Relaxed structures: LaYO3

One point defect at a time was put into LaYO3: O vacancy (3-fold site); Y vacancy. The perfect cell has 30 atoms. Its lattice was held, and the atoms relaxed.

A neutral O vacancy (3-fold site) in LaYO3 (P3m1), 30-atom cell, relaxed in PBEsol (VASP):
{"group": "P31m", "cell": {"a": 6.546, "c": 11.823}, "sites": [["La", "1a", 0, 0, 0.4039], ["La", "1a", 0, 0, 0.9057], ["La", "2b", "1/3", "2/3", 0.3801], ["La", "2b", "1/3", "2/3", 0.8813], ["O", "1a", 0, 0, 0.6294], ["O", "2b", "1/3", "2/3", 0.1729], ["O", "2b", "1/3", "2/3", 0.674], ["O", "3c", 0, 0.3513, 0.0031], ["O", "3c", 0, 0.3621, 0.4994], ["O", "3c", 0, 0.683, 0.8159], ["O", "3c", 0, 0.6861, 0.3134], ["Y", "3c", 0, 0.6553, 0.13], ["Y", "3c", 0, 0.6601, 0.6304]]}

A neutral Y vacancy in LaYO3 (P3m1), 30-atom cell, spin-polarized, relaxed in PBEsol (VASP):
{"group": "P31m", "cell": {"a": 6.546, "c": 11.823}, "sites": [["La", "3c", 0, 0.33, 0.8844], ["La", "3c", 0, 0.3356, 0.38], ["O", "1a", 0, 0, 0.3521], ["O", "1a", 0, 0, 0.8146], ["O", "2b", "1/3", "2/3", 0.3167], ["O", "2b", "1/3", "2/3", 0.8136], ["O", "3c", 0, 0.3277, 0.6667], ["O", "3c", 0, 0.3553, 0.174], ["O", "3c", 0, 0.6322, 0.9919], ["O", "3c", 0, 0.6477, 0.5045], ["Y", "1a", 0, 0, 0.6262], ["Y", "2b", "1/3", "2/3", 0.1275], ["Y", "2b", "1/3", "2/3", 0.6282]]}
